Cubic Ho3Co3GaGe8 from first principles

The starting structure is that of GdRuGa3 (Pm-3m), with Gd replaced by Ho, Ru replaced by Co, and the Ga on one of its sites replaced by Ge.

VASP relaxed the atoms and the lattice in PBE, with PBE PAW potentials (Co, Ga_d, Ge_d, Ho_3), a 520 eV cutoff, Gaussian smearing of 0.1 eV and 4×4×4 k-points along the computed cell's own vectors. The spins are collinear and spin–orbit coupling is left out, so no moment has an orbital part. An atom's moment is the part within a sphere round it, so the atoms' moments needn't add up to the cell's.

Computing times, on virtual CPUs of a shared Intel Xeon server
Method | k-points | Work | Runs | Total CPU time
PBE (VASP) | 4×4×4 | 1 cell of 15 atoms, relaxed | 3 | 46 min
A total includes any relaxation, mostly from another method's geometry, and further runs for band edges, spin states, other properties or references, whose cells and meshes can differ.

A machine-learned potential finds that the relaxed structure, once disturbed, distorts and gains about 82 meV per atom or more. The 4f electrons of Ho are frozen in the core, as in Ho³⁺, so no computed moment includes theirs. By Hund's rules the free ion has 10 μB, from spin and orbit together, and a crystal's field can lower that. The PBE formation energy is against the pure elements, each relaxed by the same method, and has no fitted corrections. In a test on known compounds, such values lay typically 0.05 eV per atom from measured enthalpies, and over 0.18 in one case of ten. It doesn't show whether the crystal is stable against other compounds.

The crystal is cubic, Pm-3m (No. 221), with a = 6.338 Å. These and the sites are of the conventional cell, and the computed one has 15 atoms.

Element | Site | Position | Spin moment in PBE, without the 4f electrons of Ho (μB)
Co | 3d | 0, 0, 1/2 | 0.00
Ga | 1b | 1/2, 1/2, 1/2 | 0.00
Ge | 8g | 0.2135, 0.2135, 0.2135 | 0.00
Ho | 3c | 0, 1/2, 1/2 | 0.00

Property | Method and value
Net spin moment of the 15-atom cell, without the 4f electrons of Ho | PBE gives 0.00 μB
Formation energy | PBE gives −0.334 eV/atom
Volume | PBE gives 16.98 Å³ per atom

In PBE the state given has no atom with a moment of 0.1 μB or more, and no gap or one of under 0.1 eV. Its spins started with sizes of 2.5 μB on Co. The crystal was first relaxed from a start with parallel spins, and one other pattern of signs was then tried at that geometry. That ended with much the same moments as the first. An order that wasn't tried may lie lower. The relaxation kept the symmetry of the atoms and their starting spins. Any distortions of under 0.02 Å were then averaged out.